Relaxed structures: Li4NI

The amount of Ni in Li4NI was varied, by putting it in place of one Li atom (4-fold site) in cells of 24 and 6 atoms. In each cell the atoms and the lattice relaxed.

Ni substituting for Li (4-fold site) in Li4NI (R-3m), 6.25% Ni, spin-polarized, relaxed in PBE (VASP):
{"group": "R3m", "cell": {"a": 7.737, "c": 21.759}, "sites": [["I", "3a", 0, 0, 0.5053], ["I", "9b", 0.1702, 0.3403, 0.8299], ["Li", "3a", 0, 0, 0.3395], ["Li", "3a", 0, 0, 0.6528], ["Li", "3a", 0, 0, 0.9093], ["Li", "9b", 0.0065, 0.5032, 0.9135], ["Li", "9b", 0.0071, 0.5036, 0.0882], ["Li", "9b", 0.0117, 0.5058, 0.3462], ["Li", "9b", 0.1669, 0.3339, 0.9948], ["N", "3a", 0, 0, 0.9958], ["N", "9b", 0.0014, 0.5007, 0.0006], ["Ni", "3a", 0, 0, 0.0777]]}

Ni substituting for Li (4-fold site) in Li4NI (R-3m), 25% Ni, spin-polarized, relaxed in PBE (VASP):
6
Lattice="-1.9258 3.3357 0 1.9258 3.3357 0 1.9258 -1.1119 -7.1554" pbc="T T T"
Li 1.926 1.112 -7.069
N 0 2.224 -7.121
Li 0 2.224 -5.253
I 0 4.448 -3.405
Ni 1.926 3.336 -1.774
Li 0 4.448 -0.423
